Relaxed structures: RuCo5Cu2

Shear strain was applied to RuCo5Cu2 between [11-20] and [0001]. The strain is the decrease of the right angle between them, in hundredths of a radian. Indices refer to the conventional cell of the ordered crystal (P-6m2). Only the atoms relaxed in the strained cells.

RuCo5Cu2 (P-6m2), +1.12% shear strain between [11-20] and [0001], spin-polarized, relaxed in PBEsol (GPAW):
{"group": "C2", "cell": {"a": 2.511, "b": 4.35, "c": 16.388, "beta": 90.64}, "sites": [["Co", "2a", 0, 0.6666, 0], ["Co", "4c", 0.0027, 0.3333, 0.1203], ["Co", "4c", 0.0055, 0.6666, 0.2379], ["Cu", "4c", 0.0028, 0.3335, 0.3647], ["Ru", "2b", 0, 0.6665, 0.5]]}

RuCo5Cu2 (P-6m2), +2.25% shear strain between [11-20] and [0001], spin-polarized, relaxed in PBEsol (GPAW):
{"group": "C2", "cell": {"a": 2.511, "b": 4.35, "c": 16.389, "beta": 91.29}, "sites": [["Co", "2a", 0, 0.6663, 0], ["Co", "4c", 0.0055, 0.3333, 0.1203], ["Co", "4c", 0.0111, 0.6664, 0.2379], ["Cu", "4c", 0.0058, 0.3341, 0.3647], ["Ru", "2b", 0, 0.6661, 0.5]]}

RuCo5Cu2 (P-6m2), +3.38% shear strain between [11-20] and [0001], spin-polarized, relaxed in PBEsol (GPAW):
{"group": "C2", "cell": {"a": 2.512, "b": 4.35, "c": 16.391, "beta": 91.94}, "sites": [["Co", "2a", 0, 0.6659, 0], ["Co", "4c", 0.0084, 0.3332, 0.1203], ["Co", "4c", 0.0172, 0.666, 0.2379], ["Cu", "4c", 0.0091, 0.3352, 0.3646], ["Ru", "2b", 0, 0.6654, 0.5]]}
